Computed properties of TlHPbF6 (P1)

TlHPbF6 was modelled from TlHSnF6 (P1) by replacing Sn by Pb.

Method
Structure relaxed by PBEsol in our DFT code. Also run on that structure: the hybrid HSE06 (our DFT code). Relaxed separately: the machine-learned potential SevenNet-0.

Computing times, on virtual CPUs of a shared AMD EPYC server
Method | k-points | One run
PBEsol (our DFT code) | 6×5×5 | 73 s on 1 CPU
TM (VASP) | 6×5×5 | not given
r2SCAN (VASP) | 6×5×5 | not given
HSE06 (our DFT code) | 3×3×3 | 56 s on 1 CPU
DD-r2SCANH (VASP) | 3×3×3 | not given
HSE06+BSE (VASP) | 5×5×4 | not given
SevenNet-0 | n/a | under 1 s on 1 CPU
One run is the wall time to compute the 9-atom cell from scratch, at fixed geometry with those k-points, plus any analysis of its bands, orbitals and charges, which differs between methods. One run of DD-r2SCANH (VASP) leaves out the run for its permittivity. The time of a method with +BSE in its name includes its semilocal bands and screening, but not the run whose gap it borrows.

An atom moved by 1.2 Å as the cell relaxed, so its bonds may not be those that it was built with. The cell's proportions changed by 30% as it relaxed. Spin-orbit coupling is left out of the properties listed below, though the crystal holds Pb and Tl.

Structure
The crystal is triclinic (P1). Its primitive cell in POSCAR format:
TlHPbF6
1.0
4.3865 -0.2629 0.1465
-1.7487 5.7688 0.1168
0.0361 -0.0327 6.036
H F Pb Tl
1 6 1 1
Direct
0.2809 0.5772 0.3407
0.0248 0.5187 0.2842
0.5064 0.0625 0.7945
0.5447 0.634 0.393
0.4931 0.1142 0.3026
0.7971 0.5841 0.7943
0.1127 0.2694 0.6256
0.652 0.3385 0.5567
0.9466 0.9596 0.0289

Properties
Method | Band gap (eV) | Formation energy (eV/atom) | Volume per atom (Å³) | Bulk modulus (GPa)
PBEsol | 1.35 | −1.839 | 16.66 | 17
HSE06 | 2.25 | n/a | n/a | n/a
SevenNet-0 | n/a | −1.847 | 17.61 | 17

In PBEsol the gap is indirect; the valence edge is mainly Tl s and F p; the conduction edge is mainly F p and Pb s. The hybrid DD-r2SCANH in the program VASP disagrees on the band gap, giving 3.68 eV. Local-orbital BLYP in the program SIESTA has no result, as its relaxation didn't settle in 14 steps. r2SCAN in our DFT code has no result, as its relaxation didn't settle in 14 steps. Excitons were added by the Bethe-Salpeter equation (HSE06+BSE, in VASP), on r2SCAN bands moved rigidly to the gap of HSE06. In tests, such excitons' binding energies lay 10 to 90% above those of published calculations. The ions are held still. In a polar crystal their screening weakens the real binding, at times severalfold if it is well under 1 eV. HSE06's gap is often 1 to 3 eV too narrow in a wide-gap crystal, and about 1 eV in a thin film, which puts the excitons too low by as much, and an index up to 15% too high. In HSE06+BSE, the lowest direct exciton's binding energy is 1.05 eV and the lowest bright exciton's energy is 1.82 eV. The binding energy counts from the smallest direct gap, and that exciton is bright.

Stability
At 0 K, PBEsol finds a vibration that is very soft or unstable.